Monoclinic MnFe5Sn2Ge2 from first principles

The starting structure is that of Fe3Sn2 (R-3m), with 1/6 of the Fe replaced by Mn and 1/2 of the Sn replaced by Ge in one ordered arrangement.

How was it computed?
PBE: plane-wave DFT (our DFT code), gave the structure
MACE-MPA-0: machine-learned potential, relaxed for itself

Computing times, on virtual CPUs of a shared Intel Xeon (Granite Rapids) server
Method | k-points | One run
PBE (our DFT code) | 8×8×5 | 2.1 min on 12 CPUs
revTPSS (VASP) | 8×8×5 | not given
MACE-MPA-0 | n/a | under 1 s on 1 CPU
One run is the wall time to compute the 10-atom cell from scratch, at fixed geometry with those k-points, plus any analysis of its bands, orbitals and charges, which differs between methods.

The density of states is a broadened average over interpolated bands, and can be 20% or more from the value at the Fermi level itself. The formation energy's elemental references include antiferromagnetic fcc Mn. The spins were started parallel, and another order may lie lower.

Where are the atoms?
The crystal is monoclinic (Cm). Its primitive cell in fractional coordinates:
a, b, c = 5.184, 5.184, 7.075 Å; α, β, γ = 111.27°, 111.27°, 59.75°
Mn 0.3906 0.3906 0.6706
Fe 0.128 0.603 0.3355
Fe 0.603 0.128 0.3355
Fe 0.6069 0.6069 0.3442
Fe 0.8883 0.392 0.6718
Fe 0.392 0.8883 0.6718
Ge 0.8875 0.8875 0.6568
Ge 0.3323 0.3323 0.9952
Sn 0.1027 0.1027 0.3106
Sn 0.6686 0.6686 0.0083

What does the calculation predict?
Property | PBE | MACE-MPA-0
Formation energy (eV/atom) | −0.032 | −0.017
Spin moment per atom (μB) | 1.10 | n/a
Volume per atom (Å³) | 14.92 | 15.08
Bulk modulus (GPa) | n/a | 82
Density of states at E_F (states/eV per atom) | 0.51 | n/a

It has no band gap in PBE, and the states at the Fermi level are mainly Fe d.

What is known of its stability?
At 0 K, MACE-MPA-0 finds no imaginary vibration in a supercell of 80 atoms.